Crystal record: Ga3AlAs3Bi (Pm)

Ga3AlAs3Bi was derived from Ga3AlAs3Sb (Pm; itself made from GaAs by substitution) by replacing Sb by Bi.

How was it computed?
The geometry is from PBEsol (Quantum ESPRESSO, 90 Ry cutoff) under symmetry constraints. Values from the machine-learned potential PET-OMat-S follow a separate relaxation.

Computing times, on virtual CPUs of a shared server
Method | k-points | One run
PBEsol (Quantum ESPRESSO) | 4×6×4 | 4 min on 8 CPUs
mBJ (VASP) | 4×6×4 | not given
PET-OMat-S | n/a | under 1 s on 1 CPU
One run is the wall time to compute the 8-atom cell from scratch, at fixed geometry with those k-points, plus any analysis of its bands, orbitals and charges, which differs between methods.

Where are the atoms?
The crystal is monoclinic (Pm). Its primitive cell in POSCAR format:
Ga3AlAs3Bi
1.0
7.1554 0 0.0022
0 4.1131 0
-2.3831 0 6.757
Al Ga As Bi
1 3 3 1
Direct
0.0088 0 0.0235
0.0131 0.5 0.4842
0.497 0.5 0.9992
0.4828 0 0.4923
0.3746 0.5 0.6233
0.3749 0 0.1256
0.8728 0.5 0.1229
0.8759 0 0.6289

What does the calculation predict?
Property | Method and value
Formation energy (eV/atom) | PBEsol gives −0.186, PET-OMat-S gives −0.212
Volume per atom (Å³) | PBEsol gives 24.86, PET-OMat-S gives 26.08
Bulk modulus (GPa) | PET-OMat-S gives 51

It has no band gap in PBEsol.

What is known of its stability?
At 0 K, PET-OMat-S finds no imaginary vibration in a supercell of 16 atoms.